Relaxed structures: SiC

Biaxial strain was applied to SiC in the (0001) plane. Positive strain is tensile. The atoms and the rest of the lattice relaxed, so that the only stress is the imposed one.

SiC (P3m1), -1.2% biaxial strain in the (0001) plane, relaxed in PBEsol (GPAW):
{"group": "P3m1", "cell": {"a": 3.048, "c": 35.404}, "sites": [["C", "1a", 0, 0, 0.1963], ["C", "1a", 0, 0, 0.482], ["C", "1a", 0, 0, 0.6249], ["C", "1a", 0, 0, 0.9106], ["C", "1b", "1/3", "2/3", 0.0536], ["C", "1b", "1/3", "2/3", 0.2676], ["C", "1b", "1/3", "2/3", 0.4106], ["C", "1b", "1/3", "2/3", 0.6963], ["C", "1b", "1/3", "2/3", 0.8392], ["C", "1c", "2/3", "1/3", 0.1249], ["C", "1c", "2/3", "1/3", 0.3393], ["C", "1c", "2/3", "1/3", 0.5536], ["C", "1c", "2/3", "1/3", 0.7679], ["C", "1c", "2/3", "1/3", 0.982], ["Si", "1a", 0, 0, 0.1429], ["Si", "1a", 0, 0, 0.4286], ["Si", "1a", 0, 0, 0.5716], ["Si", "1a", 0, 0, 0.8573], ["Si", "1b", "1/3", "2/3", 0.0001], ["Si", "1b", "1/3", "2/3", 0.2143], ["Si", "1b", "1/3", "2/3", 0.3573], ["Si", "1b", "1/3", "2/3", 0.6429], ["Si", "1b", "1/3", "2/3", 0.7859], ["Si", "1c", "2/3", "1/3", 0.0716], ["Si", "1c", "2/3", "1/3", 0.2858], ["Si", "1c", "2/3", "1/3", 0.5001], ["Si", "1c", "2/3", "1/3", 0.7144], ["Si", "1c", "2/3", "1/3", 0.9286]]}

SiC (P3m1), -2.4% biaxial strain in the (0001) plane, relaxed in PBEsol (GPAW):
{"group": "P3m1", "cell": {"a": 3.011, "c": 35.506}, "sites": [["C", "1a", 0, 0, 0.1962], ["C", "1a", 0, 0, 0.4818], ["C", "1a", 0, 0, 0.6248], ["C", "1a", 0, 0, 0.9105], ["C", "1b", "1/3", "2/3", 0.0534], ["C", "1b", "1/3", "2/3", 0.2675], ["C", "1b", "1/3", "2/3", 0.4105], ["C", "1b", "1/3", "2/3", 0.6961], ["C", "1b", "1/3", "2/3", 0.8391], ["C", "1c", "2/3", "1/3", 0.1248], ["C", "1c", "2/3", "1/3", 0.3391], ["C", "1c", "2/3", "1/3", 0.5534], ["C", "1c", "2/3", "1/3", 0.7677], ["C", "1c", "2/3", "1/3", 0.9818], ["Si", "1a", 0, 0, 0.1431], ["Si", "1a", 0, 0, 0.4288], ["Si", "1a", 0, 0, 0.5717], ["Si", "1a", 0, 0, 0.8574], ["Si", "1b", "1/3", "2/3", 0.0002], ["Si", "1b", "1/3", "2/3", 0.2144], ["Si", "1b", "1/3", "2/3", 0.3574], ["Si", "1b", "1/3", "2/3", 0.6431], ["Si", "1b", "1/3", "2/3", 0.786], ["Si", "1c", "2/3", "1/3", 0.0717], ["Si", "1c", "2/3", "1/3", 0.2859], ["Si", "1c", "2/3", "1/3", 0.5002], ["Si", "1c", "2/3", "1/3", 0.7145], ["Si", "1c", "2/3", "1/3", 0.9288]]}

SiC (P3m1), -3.6% biaxial strain in the (0001) plane, relaxed in PBEsol (GPAW):
{"group": "P3m1", "cell": {"a": 2.974, "c": 35.614}, "sites": [["C", "1a", 0, 0, 0.196], ["C", "1a", 0, 0, 0.4817], ["C", "1a", 0, 0, 0.6246], ["C", "1a", 0, 0, 0.9103], ["C", "1b", "1/3", "2/3", 0.0533], ["C", "1b", "1/3", "2/3", 0.2674], ["C", "1b", "1/3", "2/3", 0.4103], ["C", "1b", "1/3", "2/3", 0.696], ["C", "1b", "1/3", "2/3", 0.8389], ["C", "1c", "2/3", "1/3", 0.1246], ["C", "1c", "2/3", "1/3", 0.339], ["C", "1c", "2/3", "1/3", 0.5533], ["C", "1c", "2/3", "1/3", 0.7676], ["C", "1c", "2/3", "1/3", 0.9817], ["Si", "1a", 0, 0, 0.1432], ["Si", "1a", 0, 0, 0.4289], ["Si", "1a", 0, 0, 0.5719], ["Si", "1a", 0, 0, 0.8575], ["Si", "1b", "1/3", "2/3", 0.0004], ["Si", "1b", "1/3", "2/3", 0.2146], ["Si", "1b", "1/3", "2/3", 0.3575], ["Si", "1b", "1/3", "2/3", 0.6432], ["Si", "1b", "1/3", "2/3", 0.7862], ["Si", "1c", "2/3", "1/3", 0.0718], ["Si", "1c", "2/3", "1/3", 0.2861], ["Si", "1c", "2/3", "1/3", 0.5004], ["Si", "1c", "2/3", "1/3", 0.7147], ["Si", "1c", "2/3", "1/3", 0.9289]]}

SiC (P3m1), -3.6% biaxial strain in the (0001) plane, other dimensions held, relaxed in PBEsol (GPAW):
{"group": "P3m1", "cell": {"a": 2.974, "c": 35.306}, "sites": [["C", "1a", 0, 0, 0.1961], ["C", "1a", 0, 0, 0.4817], ["C", "1a", 0, 0, 0.6247], ["C", "1a", 0, 0, 0.9104], ["C", "1b", "1/3", "2/3", 0.0533], ["C", "1b", "1/3", "2/3", 0.2674], ["C", "1b", "1/3", "2/3", 0.4104], ["C", "1b", "1/3", "2/3", 0.6961], ["C", "1b", "1/3", "2/3", 0.839], ["C", "1c", "2/3", "1/3", 0.1247], ["C", "1c", "2/3", "1/3", 0.339], ["C", "1c", "2/3", "1/3", 0.5533], ["C", "1c", "2/3", "1/3", 0.7677], ["C", "1c", "2/3", "1/3", 0.9817], ["Si", "1a", 0, 0, 0.1432], ["Si", "1a", 0, 0, 0.4288], ["Si", "1a", 0, 0, 0.5718], ["Si", "1a", 0, 0, 0.8575], ["Si", "1b", "1/3", "2/3", 0.0003], ["Si", "1b", "1/3", "2/3", 0.2145], ["Si", "1b", "1/3", "2/3", 0.3575], ["Si", "1b", "1/3", "2/3", 0.6432], ["Si", "1b", "1/3", "2/3", 0.7861], ["Si", "1c", "2/3", "1/3", 0.0718], ["Si", "1c", "2/3", "1/3", 0.286], ["Si", "1c", "2/3", "1/3", 0.5003], ["Si", "1c", "2/3", "1/3", 0.7146], ["Si", "1c", "2/3", "1/3", 0.9288]]}
